Trigonal Cd4SnSe2Te3 from first principles

This crystal was built from Pb4SnSe2Te3 (R3m; itself made from Pb4SnTe5 by substitution) by replacing Pb by Cd.

The geometry is from r2SCAN (VASP, 500 eV cutoff) under symmetry constraints. Values from PBEsol (VASP) and the machine-learned potential PET-OMAD-S follow a separate relaxation.

Computing times, on virtual CPUs of a shared AMD EPYC server
Method | k-points | One run
r2SCAN (VASP) | 8×8×8 | 4.3 min on 6 CPUs
PBEsol (VASP) | 8×8×8 | 2.6 min on 4 CPUs
HSE06 (VASP) | 4×4×4 | 27 min on 16 CPUs
PET-OMAD-S | n/a | under 1 s on 1 CPU
One run is the wall time to compute the 10-atom cell from scratch, at fixed geometry with those k-points, plus any analysis of its bands, orbitals and charges, which differs between methods.

A machine-learned potential finds that this structure, once disturbed, distorts and gains at least 45 meV per atom. The density of states is a broadened average over interpolated bands, and can be 20% or more from the value at the Fermi level itself.

The crystal is trigonal (R3m). Its primitive cell in POSCAR format:
Cd4SnSe2Te3
1.0
-4.2254 0 0
2.1127 -3.6593 0
2.1127 1.2198 17.2908
Se Sn Te Cd
2 1 3 4
Direct
0.005 0.5025 0.5076
0.7944 0.8972 0.6916
0.9968 0.9984 0.9953
0.4037 0.7019 0.1056
0.2075 0.1037 0.3112
0.5902 0.2951 0.8853
0.1847 0.5924 0.7771
0.3976 0.1988 0.5964
0.6112 0.8056 0.4168
0.8088 0.4044 0.2131

At 0 K, PET-OMAD-S finds no imaginary vibration in a supercell of 40 atoms.

Property | Method and value
Formation energy (eV/atom) | r2SCAN gives −0.458, PBEsol gives −0.348, PET-OMAD-S gives −0.340
Volume per atom (Å³) | r2SCAN gives 26.74, PBEsol gives 25.78, PET-OMAD-S gives 25.71
Bulk modulus (GPa) | PET-OMAD-S gives 55
Density of states at E_F (states/eV per atom) | r2SCAN gives 0.13, PBEsol gives 0.15

It has no band gap in r2SCAN, and the states at the Fermi level are mainly Te p and Cd s.